Na2TlGaS4 (I-4)

Na2TlGaS4 was derived from AgInS2 (I-42d) by replacing 50% of the In by Tl in an ordered pattern, then replacing In by Ga, then replacing Ag by Na.

How was it computed?
VASP relaxed the cell in r2SCAN, with PBE PAW potentials (Na_pv, S, Ga_d, Tl_d), a 520 eV cutoff, Gaussian smearing of 0.02 eV. That geometry also served for the hybrid HSE06 (VASP). A copy was also relaxed with PBEsol (GPAW).

Computing times, on virtual CPUs of a shared Intel Xeon server
Method | k-points | One run
r2SCAN (VASP) | 6×6×6 | not given
PBEsol (GPAW) | 6×6×6 | 2.3 min on 2 CPUs
M06-HF (VASP) | 3×3×3 | not given
HSE06 (VASP) | 3×3×3 | not given
One run is the wall time to compute the 8-atom cell from scratch, at fixed geometry with those k-points, plus any analysis of its bands, orbitals and charges, which differs between methods.

The cell's proportions changed by 28% as it relaxed. Spin-orbit coupling is left out of the properties listed below, though the crystal holds Tl. The formation energy's elemental references include the S8 molecule. Optical values are for the mean permittivity over polarisations, from direct transitions, broadened by 0.1 eV or more, and lack excitons, local fields and phonons. They have a k-mesh of their own (10×10×10), which can leave them a few per cent off. For HSE06 they come from the transitions of r2SCAN, all moved by the difference between the direct gaps, which can jump by a few tenths of an eV where that gap changes its k-point or its bands. The onset of absorption is not the band gap. In tests on known crystals, it was typically 23% too low in PBEsol and 8% too low in r2SCAN, but 9% too high with the hybrid HSE06.

What does the calculation predict?
Property | Method and value
Band gap (eV) | r2SCAN gives 2.09, HSE06 gives 2.68, PBEsol gives 1.68
Formation energy (eV/atom) | r2SCAN gives −0.919, PBEsol gives −0.770
Volume per atom (Å³) | r2SCAN gives 25.24, PBEsol gives 25.12
Onset of strong absorption (10 per μm), in eV | r2SCAN gives 2.75, HSE06 gives 3.30, PBEsol gives 2.48

In r2SCAN the gap is direct; the valence edge is mainly S p; the conduction edge is mainly S p, Tl s and S s. M06-HF typically makes a semiconductor's gap 4.5 eV too wide. The hybrid M06-HF in the program VASP disagrees on the band gap, giving 7.16 eV.

What is known of its stability?
At 0 K, the machine-learned potential MACE-MPA-0 finds no imaginary vibration in a supercell of 64 atoms.

Where are the atoms?
{"space_group": "I-4 (No. 82)", "abc_angstrom": [6.412, 6.412, 9.825], "angles": [90, 90, 90], "sites": [["S", "8g", 0.23, 0.205, 0.3842], ["Na", "2c", 0, 0.5, 0.25], ["Na", "2a", 0, 0, 0], ["Tl", "2d", 0.5, 0, 0.25], ["Ga", "2b", 0, 0, 0.5]]}